Orthorhombic Ba2Ir2AgRhB4 from first principles

This crystal was derived from BaIrRhB2 (I-4m2) by replacing 50% of the Rh by Co in an ordered pattern, then replacing Co by Ag.

How was it computed?
The geometry is from r2SCAN (our DFT code, 500 eV cutoff) under symmetry constraints. Values from PBEsol (our DFT code), the machine-learned potential PET-OMat-S and SCAN+rVV10 (VASP) follow a separate relaxation.

Computing times, on virtual CPUs of a shared AMD EPYC server
Method | k-points | One run
r2SCAN (our DFT code) | 6×6×6 | 1.8 min on 1 CPU
PBEsol (our DFT code) | 6×6×6 | 66 s on 1 CPU
r2SCAN+rVV10 (our DFT code) | 6×6×6 | 84 s on 1 CPU
SCAN+rVV10 (VASP) | 6×6×6 | not given
PET-OMat-S | n/a | under 1 s on 1 CPU
One run is the wall time to compute the 10-atom cell from scratch, at fixed geometry with those k-points, plus any analysis of its bands, orbitals and charges, which differs between methods.

SCAN+rVV10 is the meta-GGA SCAN with nonlocal correlation for dispersion forces. The density of states is a broadened average over interpolated bands, and can be 20% or more from the value at the Fermi level itself.

Where are the atoms?
data_Ba2Ir2AgRhB4
_symmetry_space_group_name_H-M 'C222'
_symmetry_Int_Tables_number 21
_cell_length_a 5.502
_cell_length_b 11.8
_cell_length_c 5.5
_cell_angle_alpha 90
_cell_angle_beta 90
_cell_angle_gamma 90
loop_
_atom_site_label
_atom_site_fract_x
_atom_site_fract_y
_atom_site_fract_z
B1 0.2341 0.0778 0.2344
Ag1 0 0.5 0.5
Rh1 0 0 0
Ba1 0.25 0.75 0.2485
Ir1 0 0 0.5
Ir2 0 0.5 0

What is known of its stability?
At 0 K, r2SCAN finds no imaginary vibration at the zone centre.

What does the calculation predict?
Formation energy (eV/atom): r2SCAN gives −0.319, PBEsol gives −0.250, PET-OMat-S gives −0.232
Volume per atom (Å³): r2SCAN gives 17.85, PBEsol gives 17.29, PET-OMat-S gives 18.19, SCAN+rVV10 gives 17.41
Bulk modulus (GPa): PBEsol gives 92, PET-OMat-S gives 88
Density of states at E_F (states/eV per atom): r2SCAN gives 0.38, PBEsol gives 0.39, SCAN+rVV10 gives 0.38
Shear modulus (GPa): PBEsol gives 54, PET-OMat-S gives 47
Debye temperature from elasticity (K): PBEsol gives 316, PET-OMat-S gives 300

It has no band gap in r2SCAN.